Computed properties of Cd2Pb3S2Te3 (R3m)

This crystal was modelled from Cd2Hg3S2Te3 (R3m; itself made from HgTe by substitution) by replacing Hg by Pb.

The geometry is from r2SCAN (our DFT code, 500 eV cutoff) under symmetry constraints. Single-point runs followed with the hybrid HSE06 (VASP). Values from PBEsol (our DFT code) follow a separate relaxation.

Computing times, on virtual CPUs of a shared AMD EPYC server
Method | k-points | One run
r2SCAN (our DFT code) | 6×6×6 | 2 min on 1 CPU
PBEsol (our DFT code) | 6×6×6 | 74 s on 1 CPU
r2SCAN+rVV10 (our DFT code) | 6×6×6 | 46 s on 2 CPUs
HLE17 (VASP) | 6×6×6 | not given
PBE0 (VASP) | 3×3×3 | not given
HSE06 (VASP) | 3×3×3 | not given
One run is the wall time to compute the 10-atom cell from scratch, at fixed geometry with those k-points, plus any analysis of its bands, orbitals and charges, which differs between methods.

A machine-learned potential finds that this structure, once disturbed, distorts and gains at least 92 meV per atom. Spin-orbit coupling is left out of the properties listed below, though the crystal holds Pb and Te. The formation energy's elemental references include the S8 molecule.

{"space_group": "R3m (No. 160, hexagonal axes)", "abc_angstrom": [4.436, 4.436, 64.667], "angles": [90, 90, 120], "sites": [["S", "3a", 0, 0, 0.0543], ["S", "3a", 0, 0, 0.4362], ["Cd", "3a", 0, 0, 0.0137], ["Cd", "3a", 0, 0, 0.3951], ["Te", "3a", 0, 0, 0.8395], ["Te", "3a", 0, 0, 0.2513], ["Te", "3a", 0, 0, 0.6638], ["Pb", "3a", 0, 0, 0.787], ["Pb", "3a", 0, 0, 0.1986], ["Pb", "3a", 0, 0, 0.6104]]}

Property | Method and value
Band gap (eV) | r2SCAN gives 0.22, HSE06 gives 0.68, PBEsol gives 0.05
Formation energy (eV/atom) | r2SCAN gives −0.464, PBEsol gives −0.293
Volume per atom (Å³) | r2SCAN gives 36.73, PBEsol gives 35.40
Highest TO phonon at Γ (cm⁻¹) | r2SCAN gives 256, PBEsol gives 258

PBE0 typically makes a semiconductor's gap 0.5 eV too wide. The hybrid PBE0 in the program VASP disagrees on the band gap, giving 1.36 eV.

At 0 K, r2SCAN finds a vibration that is very soft or unstable.